Orthorhombic LuIn2S4 from first principles

LuIn2S4 was built from ScIn2S4 (Imma) by replacing Sc by Lu.

How was it computed?
r2SCAN: meta-GGA DFT, gave the structure
HSE06: hybrid DFT, relaxed for itself
PBEsol: plane-wave DFT, relaxed for itself

Computing times, on virtual CPUs of a shared AMD EPYC server
Method | k-points | One run
r2SCAN | 5×5×5 | 1.8 min on 1 CPU
PBEsol | 5×5×5 | 75 s on 1 CPU
HSE06 | 5×5×5 | 48 s on 8 CPUs
One run is the wall time to compute the 14-atom cell from scratch, at fixed geometry with those k-points, plus any analysis of its bands, orbitals and charges, which differs between methods.

The formation energy's elemental references include the S8 molecule. HSE06 tends to make a metal's bands too wide and its moments too large, so a GGA is often nearer to measurement. The density of states is a broadened average over interpolated bands, and can be 20% or more from the value at the Fermi level itself.

Where are the atoms?
The crystal is orthorhombic (Imma). Its primitive cell in POSCAR format:
LuIn2S4
1.0
-3.9933 3.8522 5.5804
3.9933 -3.8522 5.5804
3.9933 3.8522 -5.5804
S Lu In
8 2 4
Direct
0.758 0.2434 0.5146
0.242 0.7566 0.4854
0.2289 0.2434 0.9854
0.7711 0.7566 0.0146
0.7591 0.2385 0.9794
0.2409 0.7615 0.0206
0.7591 0.7798 0.5206
0.2409 0.2202 0.4794
0 0.5 0
0 0 0.5
0.5 0 0.5
0 0 0
0.3657 0.6157 0.75
0.6343 0.3843 0.25

What does the calculation predict?
Property | r2SCAN | HSE06 | PBEsol
Formation energy (eV/atom) | −1.237 | −1.130 | −1.034
Volume per atom (Å³) | 24.53 | 24.69 | 23.99
Bulk modulus (GPa) | n/a | n/a | 61
Density of states within 0.4 eV of E_F (states/eV per atom) | 0.33 | 0.27 | 0.34
Shear modulus (GPa) | n/a | n/a | 13
Debye temperature from elasticity (K) | n/a | n/a | 182

It has no band gap in r2SCAN, and the states at the Fermi level are mainly In s and S p. It has none in HSE06 either.

What is known of its stability?
At 0 K, r2SCAN finds no imaginary vibration at the zone centre.